Relaxed structures from a DFT study of F on Se's site in As2Se3 (C2/m)

They can include metastable forms and reference structures, such as a clean host or a free molecule. Learned potentials proposed many of the starting structures, and made any amorphous part.

A periodic cell (As20FSe29, charge +1), relaxed in r2SCAN+rVV10:
50
Lattice="-0.8078 0 9.4708 6.8407 -9.333 0.0162 6.8407 9.333 0.0162" pbc="T T T"
F 2.013 0.567 0.213
Se 4.967 -5.639 0.32
Se 5.051 -1.949 0.349
Se 5.056 1.822 0.256
Se 5.019 5.606 0.275
Se 11.849 0.017 0.4
As 9.461 3.642 1.225
As 9.52 -3.67 1.256
As 2.77 -2.038 1.319
As 2.686 1.854 1.317
As 9.512 0.013 1.379
Se 7.006 -0.022 2.69
Se 6.973 3.742 2.687
Se 7.107 -7.441 2.814
Se 7.096 -3.798 2.766
Se 6.999 7.443 2.785
Se 3.406 -3.679 3.03
Se 10.247 -1.833 3.205
Se 3.441 -0.034 3.239
Se 10.179 1.913 3.203
Se 3.566 3.77 3.382
As 7.915 1.874 4.033
As 8.005 -1.875 4.065
As 1.226 -0.043 4.12
As 7.975 5.616 4.06
As 8.072 -5.629 4.197
As 4.534 2.107 5.099
As 4.774 5.677 5.391
As 4.94 -5.657 5.485
As 4.803 -1.897 5.467
As 11.761 0.009 5.516
Se 2.558 -1.99 6.203
Se 9.501 0.015 6.29
Se 2.488 1.888 6.267
Se 9.487 3.692 6.286
Se 9.384 -3.672 6.365
Se 5.716 3.771 6.59
Se 5.802 -3.78 6.823
Se 5.849 -7.491 6.924
Se 5.803 7.494 6.895
Se 5.58 -0.07 6.955
As 3.287 -3.839 8.062
As 3.288 3.766 8.071
As 10.238 -1.847 8.212
As 3.555 -0.027 8.239
As 10.201 1.806 8.226
Se 7.823 1.813 9.123
Se 7.843 5.586 9.116
Se 7.854 -5.62 9.175
Se 7.853 -1.908 9.23

A periodic cell (As20FSe29, charge -1), relaxed in r2SCAN+rVV10:
50
Lattice="-0.8078 0 9.4708 6.8407 -9.333 0.0162 6.8407 9.333 0.0162" pbc="T T T"
Se 5.115 -5.626 0.247
Se 5.286 -1.889 0.186
F 1.425 0.795 0.224
Se 11.881 -0.025 0.438
Se 4.672 1.75 0.435
Se 5.007 5.503 0.379
As 2.989 -1.812 0.997
As 9.613 3.654 1.196
As 9.507 0.015 1.258
As 2.302 1.975 1.328
As 9.383 -3.671 1.535
Se 6.966 0.099 2.636
Se 7.036 -3.64 2.682
Se 7.096 3.778 2.669
Se 7.186 7.349 2.708
Se 6.968 -7.512 3.111
Se 3.46 0.032 3.212
Se 10.227 1.856 3.224
Se 3.403 3.781 3.229
Se 3.604 -3.776 3.294
Se 10.137 -1.814 3.26
As 7.845 -1.803 4.021
As 7.95 1.9 4
As 1.271 -0.164 4.143
As 8.127 5.589 4.119
As 8.215 -5.88 4.506
As 4.675 -5.384 5.05
As 4.726 -1.737 5.269
As 4.745 1.868 5.313
As 11.908 -0.058 5.546
As 4.85 5.553 5.469
Se 2.524 -1.938 6.216
Se 2.457 1.85 6.16
Se 9.626 -0.057 6.318
Se 9.464 3.665 6.325
Se 9.439 -3.695 6.395
Se 5.782 -3.684 6.499
Se 5.688 0.093 6.665
Se 5.732 3.677 6.785
Se 5.898 -7.586 6.895
Se 5.92 7.349 6.868
As 3.407 -3.887 7.924
As 10.434 1.75 8.152
As 10.251 -1.917 8.251
As 3.252 3.797 8.288
As 3.056 -0.272 8.603
Se 7.908 -1.825 9.127
Se 7.903 1.892 9.143
Se 8 5.611 9.062
Se 7.727 -5.483 9.234

A periodic cell (As20FSe29, atomic moments summing to 0.6 μB), relaxed in r2SCAN+rVV10:
50
Lattice="-0.8078 0 9.4708 6.8407 -9.333 0.0162 6.8407 9.333 0.0162" pbc="T T T"
F 1.919 0.691 0.051
Se 5.035 -5.6 0.31
Se 5.059 -1.908 0.27
Se 4.989 1.848 0.281
Se 5.032 5.563 0.329
Se 11.873 -0.013 0.429
As 2.692 -1.968 1.208
As 9.545 -3.674 1.337
As 9.556 -0.02 1.348
As 2.594 1.904 1.26
As 9.546 3.626 1.29
Se 7.089 -3.765 2.722
Se 7.007 -0.015 2.708
Se 7.083 3.721 2.726
Se 7.069 -7.451 2.823
Se 7.133 7.37 2.764
Se 10.24 -1.849 3.228
Se 3.449 -0.011 3.228
Se 10.239 1.828 3.241
Se 3.538 -3.764 3.259
Se 3.516 3.751 3.281
As 7.986 -1.877 4.055
As 1.248 -0.063 4.115
As 7.982 1.829 4.065
As 8.097 5.567 4.146
As 8.087 -5.64 4.164
As 4.572 1.966 5.24
As 4.697 -5.543 5.274
As 4.642 -1.913 5.302
As 4.802 5.63 5.429
As 11.792 0.008 5.53
Se 2.473 -1.943 6.244
Se 2.442 1.911 6.253
Se 9.408 -3.671 6.373
Se 9.522 -0.017 6.358
Se 9.388 3.656 6.369
Se 5.711 -3.746 6.658
Se 5.708 3.729 6.7
Se 5.826 -7.481 6.843
Se 5.504 0.005 6.859
Se 5.85 7.461 6.874
As 3.334 -3.809 8.106
As 3.301 3.783 8.129
As 10.255 -1.847 8.223
As 3.483 -0.034 8.227
As 10.268 1.836 8.172
Se 7.826 -5.54 9.21
Se 7.892 -1.882 9.202
Se 7.876 1.856 9.185
Se 7.862 5.557 9.199

A periodic cell (As20FSe29, charge +1), relaxed in r2SCAN+rVV10:
50
Lattice="-0.8078 0 9.4708 6.8407 -9.333 0.0162 6.8407 9.333 0.0162" pbc="T T T"
Se 5.053 -5.583 0.319
Se 5.056 -1.869 0.261
Se 11.882 -0.001 0.298
Se 5.059 1.875 0.257
Se 5.055 5.579 0.314
As 2.703 -1.868 1.172
As 2.708 1.867 1.174
As 9.541 -0.001 1.306
As 9.598 -3.738 1.405
As 9.598 3.739 1.408
Se 7.041 -7.483 2.72
Se 7.112 -3.745 2.736
Se 7.116 -0.003 2.711
Se 7.105 3.741 2.733
Se 7.035 7.481 2.717
Se 3.467 -3.673 3.205
Se 10.309 -1.883 3.221
Se 10.305 1.881 3.223
Se 3.471 3.674 3.203
F 2.675 -0.009 3.506
As 8.088 -5.622 4.094
As 8.063 -1.872 4.089
As 0.969 -0.002 4.11
As 8.058 1.869 4.088
As 8.08 5.621 4.087
As 4.803 -5.606 5.386
As 4.892 -1.846 5.427
As 4.89 1.843 5.421
As 4.802 5.608 5.384
As 11.656 0.001 5.46
Se 2.64 1.842 6.249
Se 9.428 -3.755 6.301
Se 2.64 -1.845 6.254
Se 9.419 0.001 6.322
Se 9.429 3.757 6.306
Se 5.798 -7.441 6.76
Se 5.823 -3.731 6.776
Se 5.854 0.001 6.821
Se 5.817 3.728 6.774
Se 5.795 7.442 6.761
As 3.407 -3.731 8.136
As 3.387 -0.002 8.09
As 3.409 3.728 8.134
As 10.199 -1.873 8.209
As 10.198 1.872 8.207
Se 1.029 -0.002 9.041
Se 7.871 -5.69 9.23
Se 7.883 -1.899 9.235
Se 7.884 1.895 9.236
Se 7.87 5.686 9.225

A periodic cell (As20FSe29, charge -1), relaxed in r2SCAN+rVV10:
50
Lattice="-0.8078 0 9.4708 6.8407 -9.333 0.0162 6.8407 9.333 0.0162" pbc="T T T"
Se 5.02 -1.847 0.311
Se 11.879 0.025 0.255
Se 5.005 1.837 0.329
Se 5.02 -5.511 0.364
Se 5.107 5.514 0.381
As 2.629 1.859 1.214
As 9.574 0.038 1.328
As 9.558 3.781 1.292
As 9.678 -3.725 1.393
As 2.744 -1.717 1.43
F 3.354 -0.337 2.588
Se 6.939 -7.408 2.726
Se 7.005 7.481 2.734
Se 7.113 -3.716 2.796
Se 7.149 -0.018 2.776
Se 7.078 3.731 2.833
Se 10.355 1.872 3.243
Se 3.437 -3.654 3.289
Se 10.381 -1.898 3.251
Se 3.433 3.648 3.305
As 8.04 -5.606 4.136
As 8.127 -1.875 4.125
As 8.138 1.881 4.138
As 8.049 5.621 4.142
As 0.699 0.041 4.189
As 12.049 0.014 5.199
As 4.737 -5.59 5.333
As 4.731 5.607 5.342
As 4.761 -1.841 5.427
As 4.777 1.832 5.456
Se 9.391 -3.732 6.33
Se 2.54 -1.844 6.318
Se 2.564 1.848 6.325
Se 9.379 3.723 6.274
Se 9.242 -0.012 6.522
Se 5.791 -7.455 6.688
Se 5.773 -3.717 6.711
Se 5.814 7.466 6.666
Se 5.766 3.718 6.77
Se 5.728 -0.022 6.88
As 10.119 1.752 8.031
As 10.123 -1.733 8.055
As 3.327 -0.01 8.108
As 3.347 -3.722 8.277
As 3.461 3.748 8.261
Se 0.978 -0.002 9.178
Se 7.842 5.57 9.204
Se 7.871 -5.65 9.27
Se 7.898 -1.92 9.29
Se 7.856 1.876 9.28

A periodic cell (As20FSe29, atomic moments summing to 0.6 μB), relaxed in r2SCAN+rVV10:
50
Lattice="-0.8078 0 9.4708 6.8407 -9.333 0.0162 6.8407 9.333 0.0162" pbc="T T T"
Se 5.015 -5.547 0.329
Se 5.01 -1.865 0.334
Se 11.915 0.019 0.262
Se 5.016 1.861 0.329
Se 5.086 5.535 0.334
As 2.655 1.863 1.211
As 9.542 3.811 1.28
As 9.651 -3.754 1.373
As 2.726 -1.71 1.414
As 9.581 0.016 1.367
F 3.283 -0.302 2.563
Se 6.952 -7.441 2.709
Se 6.979 7.497 2.719
Se 7.139 -3.735 2.78
Se 7.18 -0.015 2.758
Se 7.099 3.742 2.806
Se 3.432 -3.638 3.258
Se 10.383 -1.908 3.285
Se 10.36 1.877 3.28
Se 3.445 3.649 3.262
As 8.052 -5.626 4.123
As 8.127 -1.88 4.136
As 8.128 1.879 4.143
As 8.041 5.63 4.134
As 0.483 0.028 4.184
As 4.764 -5.555 5.349
As 4.836 -1.835 5.443
As 11.661 0.02 5.364
As 4.76 5.583 5.361
As 4.868 1.815 5.457
Se 9.403 -3.771 6.326
Se 2.585 -1.836 6.322
Se 2.629 1.82 6.297
Se 9.394 3.777 6.278
Se 9.332 -0.011 6.451
Se 5.751 -7.432 6.72
Se 5.804 -3.699 6.733
Se 5.764 7.454 6.71
Se 5.799 3.699 6.783
Se 5.82 -0.027 6.864
As 3.296 -3.687 8.206
As 10.188 -1.817 8.162
As 3.346 -0.016 8.155
As 10.189 1.853 8.163
As 3.422 3.711 8.177
Se 0.998 0.008 9.112
Se 7.87 -5.645 9.234
Se 7.825 5.567 9.162
Se 7.906 -1.888 9.279
Se 7.884 1.85 9.286

A periodic cell (As20FSe29, charge +1), relaxed in r2SCAN+rVV10:
50
Lattice="-0.8078 0 9.4708 6.8407 -9.333 0.0162 6.8407 9.333 0.0162" pbc="T T T"
Se 4.974 -5.624 0.345
Se 5.068 1.904 0.35
Se 5.057 5.663 0.281
Se 5.017 -1.933 0.376
Se 11.84 0.041 0.357
As 9.553 -3.652 1.207
As 2.766 1.842 1.282
As 9.475 3.706 1.297
As 2.711 -1.952 1.369
As 9.502 0.028 1.371
Se 7.069 -0.031 2.743
Se 7.124 -7.436 2.785
Se 7.152 -3.806 2.77
Se 7.034 3.736 2.775
Se 7.085 7.465 2.764
Se 3.425 -3.751 3.177
Se 10.299 -1.834 3.214
Se 3.461 -0.031 3.199
Se 10.24 1.873 3.203
Se 3.554 3.767 3.357
As 8.077 -1.877 4.106
As 1.241 -0.01 4.108
As 8.023 1.848 4.118
As 8.02 5.582 4.124
As 8.03 -5.615 4.189
As 4.585 2.207 5.061
As 4.837 -5.633 5.448
As 4.859 -1.979 5.37
As 4.807 5.777 5.416
As 11.681 0.055 5.465
Se 9.417 -3.686 6.341
Se 2.644 -1.869 6.295
Se 9.435 0.013 6.316
Se 2.561 1.916 6.287
Se 9.418 3.739 6.281
F 5.609 -0.69 6.407
Se 5.763 3.823 6.577
Se 5.791 -3.801 6.799
Se 5.782 -7.456 6.851
Se 5.789 7.562 6.87
As 3.379 3.772 8.13
As 3.312 -3.764 8.179
As 10.208 -1.803 8.191
As 3.483 -0.033 8.246
As 10.148 1.86 8.217
Se 1.207 0.046 9.079
Se 7.916 -5.591 9.168
Se 7.827 -1.886 9.197
Se 7.797 1.844 9.179
Se 7.825 5.597 9.178

A periodic cell (As20FSe29, charge -1), relaxed in r2SCAN+rVV10:
50
Lattice="-0.8078 0 9.4708 6.8407 -9.333 0.0162 6.8407 9.333 0.0162" pbc="T T T"
Se 4.957 -5.694 0.341
Se 5.056 -1.992 0.332
Se 11.719 -0.02 0.334
Se 4.955 5.661 0.309
Se 5.114 1.96 0.39
As 9.448 -3.753 1.311
As 2.761 -1.918 1.284
As 2.866 1.812 1.31
As 9.471 3.758 1.293
As 9.375 -0.025 1.355
Se 7.034 -3.857 2.719
Se 7.104 7.518 2.722
Se 7.127 -7.528 2.776
Se 6.974 -0.011 2.78
Se 7.034 3.791 2.778
Se 3.461 -3.739 3.116
Se 10.213 1.863 3.147
Se 10.14 -1.855 3.164
Se 3.541 -0.044 3.156
Se 3.458 3.748 3.198
As 8.072 5.635 4.049
As 8.05 -5.643 4.108
As 7.872 -1.925 4.074
As 1.316 -0.019 4.072
As 8.03 1.908 4.108
As 4.966 2.11 5.331
As 4.913 -5.702 5.444
As 11.566 -0.025 5.398
As 4.766 5.696 5.404
As 5.363 -1.948 5.847
Se 2.967 -1.889 6.25
Se 2.761 1.853 6.238
Se 9.469 3.73 6.21
Se 9.369 -3.749 6.278
Se 9.325 -0.002 6.26
F 5.792 0.947 6.456
Se 5.836 3.943 6.735
Se 5.755 -7.594 6.766
Se 5.712 7.528 6.785
Se 5.89 -3.986 6.949
As 3.53 -0.193 8.04
As 3.385 -3.827 8.173
As 10.062 -1.888 8.197
As 10.047 1.797 8.191
As 3.364 3.696 8.234
Se 1.29 -0.007 9.001
Se 7.75 1.88 9.13
Se 7.86 5.607 9.123
Se 7.887 -5.679 9.172
Se 7.733 -1.906 9.17

A periodic cell (As20FSe29, atomic moments summing to 0.5 μB), relaxed in r2SCAN+rVV10:
50
Lattice="-0.8078 0 9.4708 6.8407 -9.333 0.0162 6.8407 9.333 0.0162" pbc="T T T"
Se 4.984 -5.7 0.333
Se 11.759 -0.027 0.311
Se 4.957 5.667 0.305
Se 5.078 -1.947 0.363
Se 5.069 1.945 0.37
As 9.465 -3.731 1.293
As 2.784 -1.904 1.32
As 9.414 0.002 1.325
As 9.508 3.732 1.307
As 2.792 1.875 1.361
Se 7.105 7.487 2.731
Se 7.094 -7.515 2.75
Se 7.061 -3.81 2.763
Se 7.032 -0.004 2.756
Se 7.055 3.797 2.766
Se 3.494 -3.761 3.146
Se 10.24 -1.873 3.162
Se 3.504 -0.029 3.19
Se 10.24 1.861 3.164
Se 3.474 3.729 3.183
As 8.06 -5.633 4.099
As 8.038 -1.88 4.092
As 1.263 -0.014 4.076
As 8.03 1.891 4.083
As 8.086 5.632 4.079
As 4.866 -5.742 5.441
As 5 -2.125 5.431
As 11.6 -0.034 5.42
As 4.966 2.035 5.383
As 4.811 5.664 5.408
Se 9.399 -3.767 6.249
Se 2.796 -1.896 6.303
Se 9.352 -0.004 6.259
Se 2.746 1.848 6.269
Se 9.45 3.736 6.261
F 5.747 0.823 6.491
Se 5.767 -7.588 6.819
Se 5.867 -3.918 6.779
Se 5.844 3.886 6.77
Se 5.74 7.498 6.802
As 3.368 -3.778 8.174
As 10.09 -1.863 8.189
As 3.513 -0.032 8.184
As 10.103 1.826 8.202
As 3.342 3.738 8.185
Se 1.253 -0.016 9.046
Se 7.898 5.61 9.132
Se 7.872 -5.647 9.167
Se 7.753 -1.881 9.161
Se 7.774 1.857 9.153

A periodic cell (As20FSe29, charge +1), relaxed in r2SCAN+rVV10:
50
Lattice="-0.8078 0 9.4708 6.8407 -9.333 0.0162 6.8407 9.333 0.0162" pbc="T T T"
Se 5.029 -5.636 0.342
Se 5.045 -1.9 0.293
Se 11.865 -0.044 0.301
Se 5.047 1.857 0.257
Se 5.035 5.555 0.306
As 2.701 -1.897 1.164
As 2.698 1.818 1.168
As 9.499 -0.038 1.314
As 9.578 -3.775 1.425
As 9.586 3.697 1.433
Se 7.02 -7.535 2.717
Se 7.109 -0.045 2.739
Se 7.068 3.706 2.725
Se 6.994 7.446 2.691
Se 7.112 -3.79 2.761
Se 3.413 -3.707 3.215
Se 10.305 -1.924 3.247
Se 10.283 1.864 3.242
Se 3.459 3.629 3.214
F 2.634 -0.047 3.547
As 8.069 -5.679 4.108
As 8.071 -1.921 4.13
As 0.913 -0.048 4.105
As 8.034 1.834 4.1
As 8.008 5.586 4.07
As 4.779 -5.637 5.401
As 4.888 -1.897 5.427
As 4.873 1.819 5.415
As 4.743 5.58 5.369
As 11.598 -0.024 5.461
Se 9.373 -3.788 6.298
Se 2.648 -1.896 6.3
Se 9.37 -0.018 6.317
Se 2.634 1.797 6.272
Se 9.4 3.741 6.34
Se 5.761 -7.472 6.771
Se 5.813 -3.761 6.785
Se 5.863 -0.042 6.798
Se 5.772 3.692 6.782
Se 5.728 7.414 6.761
As 3.378 -3.76 8.135
As 3.395 -0.044 8.094
As 3.382 3.692 8.129
As 10.176 -1.903 8.222
As 10.183 1.85 8.227
Se 1.045 -0.031 9.016
Se 7.867 5.648 9.213
Se 7.848 -5.715 9.25
Se 7.838 -1.93 9.271
Se 7.854 1.85 9.259

A periodic cell (As20FSe29, atomic moments summing to 0.6 μB), relaxed in r2SCAN+rVV10:
50
Lattice="-0.8078 0 9.4708 6.8407 -9.333 0.0162 6.8407 9.333 0.0162" pbc="T T T"
Se 5.105 1.88 0.241
Se 5.036 -5.55 0.332
Se 5.066 -1.854 0.262
Se 11.896 0.007 0.271
Se 5.047 5.572 0.313
As 2.75 -1.794 1.159
As 2.788 1.871 1.169
As 9.604 -3.792 1.308
As 9.563 -0.035 1.355
As 9.603 3.765 1.376
Se 6.977 -7.493 2.664
Se 7.168 -0.005 2.727
Se 7.073 3.738 2.743
Se 6.972 7.517 2.655
Se 7.093 -3.751 2.764
Se 3.419 -3.657 3.216
Se 10.343 -1.876 3.222
Se 10.324 1.893 3.235
Se 3.443 3.663 3.209
F 4.021 0.287 3.966
As 8.011 5.648 4.044
As 8.03 -5.649 4.061
As 8.12 -1.897 4.105
As 8.082 1.894 4.104
As 0.543 0.011 4.166
As 4.717 1.598 5.061
As 4.746 -5.613 5.365
As 4.87 -1.933 5.363
As 11.702 0.006 5.391
As 4.904 5.58 5.449
Se 2.626 1.833 6.249
Se 9.476 -3.747 6.259
Se 2.631 -1.842 6.258
Se 9.377 3.774 6.311
Se 9.35 0.007 6.406
Se 5.825 -0.051 6.617
Se 5.769 -7.438 6.725
Se 5.788 -3.778 6.799
Se 5.795 7.516 6.767
Se 5.819 3.834 6.883
As 3.388 0.004 7.98
As 10.179 -1.834 8.144
As 3.581 3.713 8.073
As 3.427 -3.726 8.156
As 10.142 1.813 8.17
Se 1.079 0.021 8.972
Se 7.872 -1.898 9.243
Se 7.87 -5.705 9.278
Se 7.861 1.883 9.255
Se 7.88 5.726 9.277

A periodic cell (As20FSe29, charge -1), relaxed in r2SCAN+rVV10:
50
Lattice="-0.8078 0 9.4708 6.8407 -9.333 0.0162 6.8407 9.333 0.0162" pbc="T T T"
Se 5.011 -1.844 0.296
Se 11.918 -0.034 0.267
Se 5.029 1.839 0.286
Se 5.034 5.495 0.345
Se 5.12 -5.51 0.364
As 2.632 -1.875 1.203
As 9.592 -3.763 1.285
As 9.601 -0.045 1.295
As 2.742 1.719 1.396
As 9.71 3.679 1.389
F 3.359 0.312 2.536
Se 7.146 0.005 2.724
Se 7.042 -7.493 2.761
Se 7.094 -3.748 2.809
Se 7.134 3.706 2.777
Se 6.999 7.398 2.753
Se 10.348 -1.877 3.2
Se 10.382 1.865 3.227
Se 3.5 -3.679 3.285
Se 3.491 3.654 3.261
As 8.102 -5.631 4.136
As 8.126 -1.884 4.085
As 8.121 1.857 4.082
As 8.105 5.585 4.132
As 0.886 -0.051 4.181
As 12.264 -0.028 5.225
As 4.78 -5.62 5.328
As 4.806 5.576 5.326
As 4.794 -1.852 5.433
As 4.774 1.833 5.406
Se 9.43 -3.73 6.247
Se 2.572 -1.869 6.298
Se 2.545 1.843 6.287
Se 9.428 3.714 6.307
Se 9.374 0.002 6.461
Se 5.901 -7.459 6.694
Se 5.804 -3.726 6.732
Se 5.817 3.691 6.679
Se 5.886 7.415 6.719
Se 5.736 0.008 6.857
As 10.177 -1.758 8.016
As 10.181 1.717 8.037
As 3.338 0.002 8.114
As 3.451 -3.765 8.238
As 3.335 3.719 8.249
Se 7.859 -5.572 9.164
Se 7.906 -1.888 9.226
Se 0.972 -0.014 9.171
Se 7.942 1.907 9.238
Se 7.892 5.621 9.238

A periodic cell (As20FSe29, charge -1), relaxed in r2SCAN+rVV10:
50
Lattice="-0.8078 0 9.4708 6.8407 -9.333 0.0162 6.8407 9.333 0.0162" pbc="T T T"
Se 4.97 -1.833 0.202
Se 4.926 1.826 0.242
Se 11.819 0.016 0.293
Se 4.979 -5.524 0.365
Se 4.972 5.523 0.388
As 2.64 -1.903 1.193
As 2.591 1.83 1.183
As 9.508 0.056 1.291
As 9.535 3.745 1.329
As 9.551 -3.67 1.4
Se 7.043 0.032 2.646
Se 6.979 -3.686 2.727
Se 6.923 -7.442 2.785
Se 6.998 3.74 2.769
Se 6.966 7.464 2.814
Se 3.395 -3.683 3.195
Se 10.214 -1.845 3.201
Se 10.239 1.871 3.172
Se 3.343 3.709 3.219
F 4.047 -0.322 3.894
As 7.943 -1.843 4.037
As 7.999 1.887 4.045
As 7.954 -5.589 4.092
As 8.013 5.617 4.126
As 1.029 0.01 4.188
As 4.626 -1.596 5.076
As 12.429 -0.005 5.239
As 4.703 1.965 5.368
As 4.756 5.66 5.391
As 4.916 -5.608 5.477
Se 2.475 -1.822 6.155
Se 2.456 1.902 6.225
Se 9.465 3.687 6.233
Se 9.367 -3.684 6.302
Se 9.401 -0.002 6.383
Se 5.661 0.084 6.638
Se 5.9 -7.491 6.804
Se 5.706 3.792 6.799
Se 5.884 7.428 6.763
Se 5.731 -3.848 6.939
As 3.22 0.013 7.981
As 10.083 1.721 8.004
As 10.057 -1.7 8.053
As 3.499 -3.805 8.182
As 3.337 3.809 8.251
Se 0.919 -0.015 9.036
Se 7.821 -1.876 9.184
Se 7.825 1.915 9.17
Se 7.776 -5.686 9.292
Se 7.755 5.683 9.288

A periodic cell (As20FSe29, charge -1), relaxed in r2SCAN+rVV10:
50
Lattice="-0.8078 0 9.4708 6.8407 -9.333 0.0162 6.8407 9.333 0.0162" pbc="T T T"
Se 5.062 1.859 0.224
Se 5.026 -1.82 0.282
Se 11.841 -0.003 0.294
Se 5.027 -5.52 0.427
Se 5.047 5.534 0.377
As 2.709 1.873 1.117
As 2.702 -1.759 1.166
As 9.585 -3.768 1.303
As 9.546 -0.062 1.329
As 9.602 3.71 1.414
Se 7.089 -0.011 2.695
Se 6.926 7.459 2.738
Se 6.945 -7.448 2.751
Se 7.039 -3.75 2.771
Se 7.026 3.722 2.751
Se 10.269 -1.866 3.186
Se 10.254 1.871 3.233
Se 3.423 3.669 3.237
Se 3.383 -3.668 3.26
F 4.096 0.331 3.853
As 8.019 -5.632 4.085
As 8.05 -1.891 4.077
As 0.964 0.006 4.103
As 7.993 1.869 4.072
As 7.979 5.637 4.083
As 4.671 1.595 5.02
As 12.384 0.021 5.222
As 4.742 -5.665 5.39
As 4.822 -2 5.397
As 4.951 5.632 5.473
Se 9.498 -3.685 6.223
Se 2.589 1.808 6.187
Se 2.572 -1.882 6.253
Se 9.379 3.725 6.328
Se 9.367 0.019 6.441
Se 5.749 -0.066 6.621
Se 5.884 -7.432 6.74
Se 5.778 -3.824 6.83
Se 5.926 7.518 6.788
Se 5.828 3.895 6.942
As 3.332 0.008 7.876
As 10.124 -1.72 7.998
As 10.072 1.728 8.086
As 3.637 3.81 8.193
As 3.44 -3.778 8.3
Se 1.003 0.036 8.97
Se 7.874 -1.928 9.197
Se 7.844 1.912 9.232
Se 7.816 -5.681 9.267
Se 7.864 5.746 9.314

A periodic cell (As40FSe59, charge -1), relaxed in r2SCAN+rVV10:
100
Lattice="-13.6814 0 -0.0324 -6.0329 9.333 -9.487 -6.0329 -9.333 -9.487" pbc="T T T"
Se -13.88 -0.007 -18.692
As -16.213 0.018 -17.714
Se -11.886 -1.896 -16.274
Se -18.697 -0.011 -16.338
Se -11.921 1.894 -16.3
Se -15.468 -1.85 -15.865
Se -15.468 1.829 -15.856
F -21.72 -0.311 -15.065
As -17.708 -1.873 -14.95
As -17.71 1.859 -14.962
As -10.795 -3.709 -14.881
As -11.121 0.011 -14.857
As -10.854 3.717 -14.903
As -21.042 -1.61 -13.932
As -13.435 -0.017 -13.83
As -14.104 -3.704 -13.659
As -20.918 1.929 -13.652
As -14.125 3.674 -13.683
Se -9.431 -5.609 -12.731
Se -16.345 -3.709 -12.713
Se -9.471 -1.832 -12.728
Se -9.488 1.872 -12.687
Se -16.349 3.682 -12.724
Se -9.512 5.596 -12.706
Se -16.374 -0.017 -12.593
Se -13.128 -5.572 -12.285
Se -12.994 -1.894 -12.288
Se -19.955 0.06 -12.341
Se -13.001 1.867 -12.297
Se -19.932 3.767 -12.298
Se -13.14 5.545 -12.285
Se -19.907 -3.862 -12.181
As -15.627 -1.76 -10.998
As -15.613 1.724 -11.003
As -8.703 -7.471 -10.864
As -8.523 -3.731 -10.913
As -8.671 -0.001 -10.904
As -15.418 -5.566 -10.804
As -8.732 3.716 -10.823
As -15.429 5.531 -10.809
As -8.715 7.454 -10.824
Se -11.038 -7.453 -9.902
Se -17.876 -1.933 -9.855
Se -11.024 -0.025 -9.861
Se -11.042 7.447 -9.878
Se -17.847 -5.748 -9.758
Se -11.046 -3.722 -9.845
Se -17.873 1.928 -9.844
Se -11.042 3.699 -9.837
Se -17.856 5.708 -9.748
Se -14.653 -7.518 -9.285
Se -7.782 -1.893 -9.258
Se -14.653 7.483 -9.292
Se -7.831 -5.602 -9.218
Se -14.626 -3.811 -9.169
Se -14.699 -0.007 -9.246
Se -7.825 1.879 -9.212
Se -14.617 3.788 -9.189
Se -7.846 5.603 -9.183
As -16.999 -7.513 -8.308
As -10.171 -5.581 -8.278
As -10.159 -1.927 -8.325
As -16.993 -0.002 -8.269
As -16.993 7.477 -8.307
As -16.92 -3.738 -8.216
As -10.151 1.848 -8.23
As -16.913 3.709 -8.208
As -10.169 5.629 -8.206
Se -12.668 -5.616 -6.829
Se -5.8 -3.735 -6.776
Se -12.598 -1.862 -6.793
Se -5.803 0.005 -6.759
Se -12.606 1.846 -6.775
Se -5.759 3.746 -6.751
Se -12.659 5.601 -6.817
Se -9.397 -3.78 -6.362
Se -16.229 -1.87 -6.399
Se -16.209 1.851 -6.408
Se -9.398 3.755 -6.355
Se -16.259 -5.662 -6.329
Se -9.32 0.001 -6.313
Se -16.207 5.665 -6.337
As -11.643 -3.753 -5.46
As -4.797 -1.874 -5.424
As -11.557 -0.021 -5.377
As -4.758 1.872 -5.403
As -11.646 3.728 -5.439
As -8.107 -1.891 -4.253
As -8.121 1.848 -4.272
As -14.932 -3.737 -4.201
As -14.86 -0.028 -4.161
As -14.79 3.742 -4.119
Se -10.313 -1.898 -3.29
Se -10.31 1.881 -3.28
Se -3.437 -0.016 -3.225
Se -7.088 -0.015 -2.894
Se -13.887 -1.908 -2.821
Se -13.867 1.795 -2.79
As -9.52 -0.015 -1.488
Se -11.854 -0.015 -0.481
